Relaxed structures: HfNb3O8

Biaxial strain was applied to HfNb3O8 in the (0001) plane. Positive strain is tensile. Indices refer to the conventional cell of the ordered crystal (R-3m). On the cubic axes of the simpler crystal in which Nb and Hf aren't told apart, (0001) is of the type {111}. The atoms and the rest of the lattice relaxed, so that the only stress is the imposed one.

HfNb3O8 (R-3m), -2% biaxial strain in the (0001) plane, relaxed in r2SCAN (doubtful):
{"group": "R-3m", "cell": {"a": 3.514, "c": 34.833}, "sites": [["Hf", "3a", 0, 0, 0], ["Nb", "3b", 0, 0, 0.5], ["Nb", "6c", 0, 0, 0.2487], ["O", "6c", 0, 0, 0.0639], ["O", "6c", 0, 0, 0.1875], ["O", "6c", 0, 0, 0.3116], ["O", "6c", 0, 0, 0.4383]]}

HfNb3O8 (R-3m), -2% biaxial strain in the (0001) plane, relaxed in PBEsol:
{"group": "R-3m", "cell": {"a": 3.513, "c": 34.288}, "sites": [["Hf", "3a", 0, 0, 0], ["Nb", "3b", 0, 0, 0.5], ["Nb", "6c", 0, 0, 0.2479], ["O", "6c", 0, 0, 0.0644], ["O", "6c", 0, 0, 0.1866], ["O", "6c", 0, 0, 0.3113], ["O", "6c", 0, 0, 0.4376]]}

HfNb3O8 (R-3m), -1% biaxial strain in the (0001) plane, relaxed in r2SCAN (doubtful):
{"group": "R-3m", "cell": {"a": 3.55, "c": 34.112}, "sites": [["Hf", "3a", 0, 0, 0], ["Nb", "3b", 0, 0, 0.5], ["Nb", "6c", 0, 0, 0.2478], ["O", "6c", 0, 0, 0.0644], ["O", "6c", 0, 0, 0.1863], ["O", "6c", 0, 0, 0.3116], ["O", "6c", 0, 0, 0.437]]}

HfNb3O8 (R-3m), -1% biaxial strain in the (0001) plane, relaxed in PBEsol:
{"group": "R-3m", "cell": {"a": 3.549, "c": 33.549}, "sites": [["Hf", "3a", 0, 0, 0], ["Nb", "3b", 0, 0, 0.5], ["Nb", "6c", 0, 0, 0.2468], ["O", "6c", 0, 0, 0.0649], ["O", "6c", 0, 0, 0.185], ["O", "6c", 0, 0, 0.3113], ["O", "6c", 0, 0, 0.4362]]}

HfNb3O8 (R-3m), +1% biaxial strain in the (0001) plane, relaxed in r2SCAN:
{"group": "R-3m", "cell": {"a": 3.622, "c": 32.999}, "sites": [["Hf", "3a", 0, 0, 0], ["Nb", "3b", 0, 0, 0.5], ["Nb", "6c", 0, 0, 0.2468], ["O", "6c", 0, 0, 0.0653], ["O", "6c", 0, 0, 0.1843], ["O", "6c", 0, 0, 0.3118], ["O", "6c", 0, 0, 0.4354]]}

HfNb3O8 (R-3m), +1% biaxial strain in the (0001) plane, relaxed in PBEsol:
{"group": "R-3m", "cell": {"a": 3.62, "c": 32.528}, "sites": [["Hf", "3a", 0, 0, 0], ["Nb", "3b", 0, 0, 0.5], ["Nb", "6c", 0, 0, 0.2462], ["O", "6c", 0, 0, 0.0659], ["O", "6c", 0, 0, 0.1832], ["O", "6c", 0, 0, 0.3118], ["O", "6c", 0, 0, 0.4347]]}

HfNb3O8 (R-3m), +2% biaxial strain in the (0001) plane, relaxed in r2SCAN:
{"group": "R-3m", "cell": {"a": 3.658, "c": 32.562}, "sites": [["Hf", "3a", 0, 0, 0], ["Nb", "3b", 0, 0, 0.5], ["Nb", "6c", 0, 0, 0.2467], ["O", "6c", 0, 0, 0.0658], ["O", "6c", 0, 0, 0.1837], ["O", "6c", 0, 0, 0.3121], ["O", "6c", 0, 0, 0.4349]]}

HfNb3O8 (R-3m), +2% biaxial strain in the (0001) plane, relaxed in PBEsol:
{"group": "R-3m", "cell": {"a": 3.656, "c": 32.097}, "sites": [["Hf", "3a", 0, 0, 0], ["Nb", "3b", 0, 0, 0.5], ["Nb", "6c", 0, 0, 0.2461], ["O", "6c", 0, 0, 0.0664], ["O", "6c", 0, 0, 0.1824], ["O", "6c", 0, 0, 0.3121], ["O", "6c", 0, 0, 0.4342]]}

HfNb3O8 (R-3m), +2% biaxial strain in the (0001) plane, other dimensions held, relaxed in r2SCAN (doubtful):
{"group": "R-3m", "cell": {"a": 3.658, "c": 33.497}, "sites": [["Hf", "3a", 0, 0, 0], ["Nb", "3b", 0, 0, 0.5], ["Nb", "6c", 0, 0, 0.247], ["O", "6c", 0, 0, 0.0651], ["O", "6c", 0, 0, 0.1849], ["O", "6c", 0, 0, 0.3118], ["O", "6c", 0, 0, 0.4358]]}

HfNb3O8 (R-3m), +2% biaxial strain in the (0001) plane, other dimensions held, relaxed in PBEsol:
{"group": "R-3m", "cell": {"a": 3.656, "c": 32.992}, "sites": [["Hf", "3a", 0, 0, 0], ["Nb", "3b", 0, 0, 0.5], ["Nb", "6c", 0, 0, 0.2463], ["O", "6c", 0, 0, 0.0657], ["O", "6c", 0, 0, 0.1837], ["O", "6c", 0, 0, 0.3117], ["O", "6c", 0, 0, 0.4351]]}
